Relaxed structures: ZrTiTe4

In ZrTiTe4, every Te atom was replaced by S or Se. Each began in the structure of ZrTiTe4, and the atoms and the lattice relaxed within its symmetry.

ZrTiS4 (P2/m), relaxed in rVV10:
{"group": "P2/m", "cell": {"a": 5.767, "b": 3.579, "c": 6.2, "beta": 90.12}, "sites": [["S", "2m", 0.2457, 0, 0.3465], ["S", "2n", 0.2536, 0.5, 0.8205], ["Ti", "1f", 0, 0.5, 0.5], ["Zr", "1a", 0, 0, 0]]}

ZrTiS4 (P2/m), relaxed in HSE06+D3(BJ):
{"group": "P2/m", "cell": {"a": 5.566, "b": 3.493, "c": 6.055, "beta": 90.08}, "sites": [["S", "2m", 0.2513, 0, 0.3473], ["S", "2n", 0.26, 0.5, 0.8193], ["Ti", "1f", 0, 0.5, 0.5], ["Zr", "1a", 0, 0, 0]]}
